Computed properties of MgNi2Zn3Si2 (P3m1)

MgNi2Zn3Si2 was modelled from MgRh2Zn3Si2 (P3m1) by replacing Rh by Ni.

Structure relaxed by r2SCAN in the program VASP. Relaxed separately: the machine-learned potential PET-OMat-S.

Computing times, on virtual CPUs of a shared Intel Xeon server
Method | k-points | One run
r2SCAN (VASP) | 11×11×5 | not given
r2SCAN (GPAW) | 11×11×5 | 3.1 min on 8 CPUs
OFR2 (VASP) | 11×11×5 | not given
PET-OMat-S | n/a | under 1 s on 1 CPU
One run is the wall time to compute the 8-atom cell from scratch, at fixed geometry with those k-points, plus any analysis of its bands, orbitals and charges, which differs between methods.

The properties listed below are for a state with no moment on Ni. The density of states is a broadened average over interpolated bands, and can be 20% or more from the value at the Fermi level itself.

data_MgNi2Zn3Si2
_symmetry_space_group_name_H-M 'P3m1'
_symmetry_Int_Tables_number 156
_cell_length_a 3.979
_cell_length_b 3.979
_cell_length_c 7.969
_cell_angle_alpha 90
_cell_angle_beta 90
_cell_angle_gamma 120
loop_
_atom_site_label
_atom_site_fract_x
_atom_site_fract_y
_atom_site_fract_z
Mg1 0 0 0.9982
Si1 0.6667 0.3333 0.3186
Si2 0.6667 0.3333 0.8089
Zn1 0 0 0.6511
Zn2 0.3333 0.6667 0.1685
Zn3 0.3333 0.6667 0.4996
Ni1 0 0 0.3315
Ni2 0.3333 0.6667 0.8189

At 0 K, PET-OMat-S finds no imaginary vibration in a supercell of 32 atoms.

Property | Method and value
Formation energy (eV/atom) | r2SCAN gives −0.238, PET-OMat-S gives −0.241
Volume per atom (Å³) | r2SCAN gives 13.65, PET-OMat-S gives 14.09
Bulk modulus (GPa) | PET-OMat-S gives 103
Density of states at E_F (states/eV per atom) | r2SCAN gives 0.31

It has no band gap in r2SCAN.